Relaxed structures: WGe2

In WGe2, one W atom in 9 was replaced by Sn, Sb or Au. All runs used one cell of 27 atoms, in which the atoms and the lattice relaxed.

WGe2 (I4/mmm), relaxed in SOGGA11 (VASP):
{"group": "I4/mmm", "cell": {"a": 3.369, "c": 8.292}, "sites": [["Ge", "4e", 0, 0, 0.3379], ["W", "2a", 0, 0, 0]]}

Sn substituting for W in WGe2 (I4/mmm), 1 in 9, relaxed in r2SCAN (our DFT code):
{"group": "I4/mmm", "cell": {"a": 10.119, "c": 8.284}, "sites": [["Ge", "4e", 0, 0, 0.3461], ["Ge", "16m", 0.175, 0.175, 0.1642], ["Ge", "16n", 0, 0.3331, 0.3372], ["Sn", "2a", 0, 0, 0], ["W", "8h", 0.1655, 0.1655, 0.5], ["W", "8i", 0, 0.3363, 0]]}

Sn substituting for W in WGe2 (I4/mmm), 1 in 9, relaxed in PBEsol (our DFT code):
{"group": "I4/mmm", "cell": {"a": 10.062, "c": 8.286}, "sites": [["Ge", "4e", 0, 0, 0.3455], ["Ge", "16m", 0.1745, 0.1745, 0.1647], ["Ge", "16n", 0, 0.333, 0.3369], ["Sn", "2a", 0, 0, 0], ["W", "8h", 0.1656, 0.1656, 0.5], ["W", "8i", 0, 0.3363, 0]]}

Sn substituting for W in WGe2 (I4/mmm), 1 in 9, relaxed in SOGGA11 (VASP):
{"group": "I4/mmm", "cell": {"a": 10.267, "c": 8.382}, "sites": [["Ge", "4e", 0, 0, 0.3461], ["Ge", "16m", 0.1751, 0.1751, 0.1638], ["Ge", "16n", 0, 0.3331, 0.3374], ["Sn", "2a", 0, 0, 0], ["W", "8h", 0.1653, 0.1653, 0.5], ["W", "8i", 0, 0.3364, 0]]}

Sn substituting for W in WGe2 (I4/mmm), 1 in 9, relaxed in r2SCAN+SOC (our DFT code):
{"group": "I4/mmm", "cell": {"a": 10.122, "c": 8.284}, "sites": [["Ge", "4e", 0, 0, 0.346], ["Ge", "16m", 0.1749, 0.1749, 0.1642], ["Ge", "16n", 0, 0.3331, 0.3371], ["Sn", "2a", 0, 0, 0], ["W", "8h", 0.1654, 0.1654, 0.5], ["W", "8i", 0, 0.3363, 0]]}

Sn substituting for W in WGe2 (I4/mmm), 1 in 9, relaxed in HSE06 (our DFT code):
{"group": "I4/mmm", "cell": {"a": 10.088, "c": 8.271}, "sites": [["Ge", "4e", 0, 0, 0.3455], ["Ge", "16m", 0.1748, 0.1748, 0.1643], ["Ge", "16n", 0, 0.3331, 0.3372], ["Sn", "2a", 0, 0, 0], ["W", "8h", 0.1656, 0.1656, 0.5], ["W", "8i", 0, 0.3358, 0]]}

Sb substituting for W in WGe2 (I4/mmm), 1 in 9, relaxed in r2SCAN (our DFT code):
{"group": "Fmm2", "cell": {"a": 8.317, "b": 14.284, "c": 14.338}, "sites": [["Ge", "8d", 0.1534, 0, 0.5015], ["Ge", "8d", 0.1556, 0, 0.8366], ["Ge", "8d", 0.1771, 0, 0.1865], ["Ge", "16e", 0.1619, 0.1669, 0.6658], ["Ge", "16e", 0.1621, 0.1667, 0.3328], ["Ge", "16e", 0.1647, 0.1746, 0.9972], ["Sb", "4a", 0, 0, 0.0319], ["W", "4a", 0, 0, 0.3351], ["W", "4a", 0, 0, 0.6678], ["W", "8c", 0, 0.1659, 0.4993], ["W", "8c", 0, 0.1676, 0.1668], ["W", "8c", 0, 0.1684, 0.831]]}

Sb substituting for W in WGe2 (I4/mmm), 1 in 9, relaxed in PBEsol (our DFT code):
{"group": "Fmm2", "cell": {"a": 8.316, "b": 14.204, "c": 14.241}, "sites": [["Ge", "8d", 0.1539, 0, 0.5021], ["Ge", "8d", 0.1575, 0, 0.8361], ["Ge", "8d", 0.1755, 0, 0.1848], ["Ge", "16e", 0.1623, 0.1669, 0.6661], ["Ge", "16e", 0.1625, 0.1666, 0.3331], ["Ge", "16e", 0.1654, 0.1741, 0.9979], ["Sb", "4a", 0, 0, 0.0266], ["W", "4a", 0, 0, 0.3355], ["W", "4a", 0, 0, 0.6683], ["W", "8c", 0, 0.1662, 0.4997], ["W", "8c", 0, 0.1672, 0.1671], ["W", "8c", 0, 0.1685, 0.8314]]}

Sb substituting for W in WGe2 (I4/mmm), 1 in 9, relaxed in SOGGA11 (VASP):
{"group": "Fmm2", "cell": {"a": 8.417, "b": 14.488, "c": 14.529}, "sites": [["Ge", "8d", 0.1534, 0, 0.5014], ["Ge", "8d", 0.1557, 0, 0.8368], ["Ge", "8d", 0.1768, 0, 0.1862], ["Ge", "16e", 0.1617, 0.1669, 0.666], ["Ge", "16e", 0.1618, 0.1667, 0.3329], ["Ge", "16e", 0.1645, 0.1747, 0.9975], ["Sb", "4a", 0, 0, 0.0294], ["W", "4a", 0, 0, 0.3346], ["W", "4a", 0, 0, 0.6674], ["W", "8c", 0, 0.1658, 0.4994], ["W", "8c", 0, 0.1681, 0.8316], ["W", "8c", 0, 0.1682, 0.1669]]}

Sb substituting for W in WGe2 (I4/mmm), 1 in 9, relaxed in r2SCAN+SOC (our DFT code):
{"group": "Fmm2", "cell": {"a": 8.317, "b": 14.287, "c": 14.345}, "sites": [["Ge", "8d", 0.1535, 0, 0.5015], ["Ge", "8d", 0.1555, 0, 0.8369], ["Ge", "8d", 0.1774, 0, 0.1866], ["Ge", "16e", 0.162, 0.1669, 0.6657], ["Ge", "16e", 0.1622, 0.1667, 0.3327], ["Ge", "16e", 0.1648, 0.1746, 0.9971], ["Sb", "4a", 0, 0, 0.0325], ["W", "4a", 0, 0, 0.3351], ["W", "4a", 0, 0, 0.6677], ["W", "8c", 0, 0.1658, 0.4992], ["W", "8c", 0, 0.1676, 0.1668], ["W", "8c", 0, 0.1683, 0.8309]]}

Sb substituting for W in WGe2 (I4/mmm), 1 in 9, relaxed in HSE06 (our DFT code):
{"group": "Fmm2", "cell": {"a": 8.306, "b": 14.233, "c": 14.284}, "sites": [["Ge", "8d", 0.154, 0, 0.502], ["Ge", "8d", 0.1561, 0, 0.8375], ["Ge", "8d", 0.1773, 0, 0.1864], ["Ge", "16e", 0.162, 0.1669, 0.6657], ["Ge", "16e", 0.1622, 0.1666, 0.3326], ["Ge", "16e", 0.165, 0.1744, 0.9971], ["Sb", "4a", 0, 0, 0.0317], ["W", "4a", 0, 0, 0.3349], ["W", "4a", 0, 0, 0.6681], ["W", "8c", 0, 0.166, 0.4992], ["W", "8c", 0, 0.1674, 0.1663], ["W", "8c", 0, 0.1683, 0.8313]]}

Au substituting for W in WGe2 (I4/mmm), 1 in 9, relaxed in r2SCAN (our DFT code):
{"group": "I4/mmm", "cell": {"a": 10.043, "c": 8.244}, "sites": [["Au", "2a", 0, 0, 0], ["Ge", "4e", 0, 0, 0.3449], ["Ge", "16m", 0.1714, 0.1714, 0.1619], ["Ge", "16n", 0, 0.3327, 0.3362], ["W", "8h", 0.1655, 0.1655, 0.5], ["W", "8i", 0, 0.3371, 0]]}

Au substituting for W in WGe2 (I4/mmm), 1 in 9, relaxed in PBEsol (our DFT code):
{"group": "I4/mmm", "cell": {"a": 9.984, "c": 8.249}, "sites": [["Au", "2a", 0, 0, 0], ["Ge", "4e", 0, 0, 0.3441], ["Ge", "16m", 0.1709, 0.1709, 0.1625], ["Ge", "16n", 0, 0.3327, 0.3359], ["W", "8h", 0.1655, 0.1655, 0.5], ["W", "8i", 0, 0.3374, 0]]}

Au substituting for W in WGe2 (I4/mmm), 1 in 9, relaxed in SOGGA11 (VASP):
{"group": "I4/mmm", "cell": {"a": 10.177, "c": 8.34}, "sites": [["Au", "2a", 0, 0, 0], ["Ge", "4e", 0, 0, 0.3444], ["Ge", "16m", 0.171, 0.171, 0.1615], ["Ge", "16n", 0, 0.3326, 0.3365], ["W", "8h", 0.1652, 0.1652, 0.5], ["W", "8i", 0, 0.3371, 0]]}

Au substituting for W in WGe2 (I4/mmm), 1 in 9, relaxed in r2SCAN+SOC (our DFT code):
{"group": "I4/mmm", "cell": {"a": 10.043, "c": 8.243}, "sites": [["Au", "2a", 0, 0, 0], ["Ge", "4e", 0, 0, 0.3448], ["Ge", "16m", 0.1712, 0.1712, 0.1619], ["Ge", "16n", 0, 0.3327, 0.3361], ["W", "8h", 0.1654, 0.1654, 0.5], ["W", "8i", 0, 0.3373, 0]]}

Au substituting for W in WGe2 (I4/mmm), 1 in 9, relaxed in HSE06 (our DFT code):
{"group": "I4/mmm", "cell": {"a": 10.011, "c": 8.231}, "sites": [["Au", "2a", 0, 0, 0], ["Ge", "4e", 0, 0, 0.3449], ["Ge", "16m", 0.1712, 0.1712, 0.1621], ["Ge", "16n", 0, 0.3328, 0.3362], ["W", "8h", 0.1656, 0.1656, 0.5], ["W", "8i", 0, 0.3367, 0]]}

Au substituting for W in WGe2 (I4/mmm), 1 in 9, relaxed in optB88-vdW (CP2K):
{"group": "I4/mmm", "cell": {"a": 10.206, "c": 8.454}, "sites": [["Au", "2a", 0, 0, 0], ["Ge", "4e", 0, 0, 0.347], ["Ge", "16m", 0.1715, 0.1715, 0.1602], ["Ge", "16n", 0, 0.3327, 0.3383], ["W", "8h", 0.1654, 0.1654, 0.5], ["W", "8i", 0, 0.3373, 0]]}
